Relaxed structures: PtPb

Films of PtPb with (10-10) faces were cut to different thicknesses. Each has the bulk's composition, and bare surfaces. The in-plane lattice was held at the bulk's, and all atoms relaxed.

The (10-10) surface of PtPb (P63/mmc), 3.8 Å film, relaxed in PBE (Quantum ESPRESSO):
4
Lattice="4.3868 0 0 0 5.5484 0 0 0 15.536" pbc="T T F"
Pb 0 1.387 6.613
Pt 2.193 0 7.768
Pt 2.193 2.774 7.768
Pb 0 4.161 8.923

The (10-10) surface of PtPb (P63/mmc), 7.6 Å film, relaxed in PBE (Quantum ESPRESSO):
8
Lattice="4.3868 0 0 0 5.5484 0 0 0 19.3401" pbc="T T F"
Pb 0 1.387 6.64
Pt 2.193 2.801 7.822
Pt 2.193 5.521 7.822
Pb 0 4.161 9.033
Pb 2.193 1.387 10.307
Pt 0 0.027 11.518
Pt 0 2.747 11.518
Pb 2.193 4.161 12.7

The (10-10) surface of PtPb (P63/mmc), 11.4 Å film, relaxed in PBE (Quantum ESPRESSO):
12
Lattice="4.3868 0 0 0 5.5484 0 0 0 23.1441" pbc="T T F"
Pb 0 1.387 6.617
Pt 2.193 2.791 7.858
Pt 2.193 5.531 7.858
Pb 0 4.161 9.046
Pb 2.193 1.387 10.311
Pt 0 0 11.572
Pt 0 2.774 11.572
Pb 2.193 4.161 12.834
Pb 0 1.387 14.098
Pt 2.193 0.017 15.286
Pt 2.193 2.757 15.286
Pb 0 4.161 16.527

The (10-10) surface of PtPb (P63/mmc), 15.2 Å film, relaxed in PBE (Quantum ESPRESSO):
16
Lattice="4.3868 0 0 0 5.5484 0 0 0 26.9482" pbc="T T F"
Pb 0 1.387 6.591
Pt 2.193 2.793 7.821
Pt 2.193 5.529 7.821
Pb 0 4.161 9.035
Pb 2.193 1.387 10.307
Pt 0 2.777 11.587
Pt 0 5.546 11.587
Pb 2.193 4.161 12.856
Pb 0 1.387 14.093
Pt 2.193 0.002 15.361
Pt 2.193 2.772 15.361
Pb 0 4.161 16.641
Pb 2.193 1.387 17.913
Pt 0 0.019 19.127
Pt 0 2.755 19.127
Pb 2.193 4.161 20.357
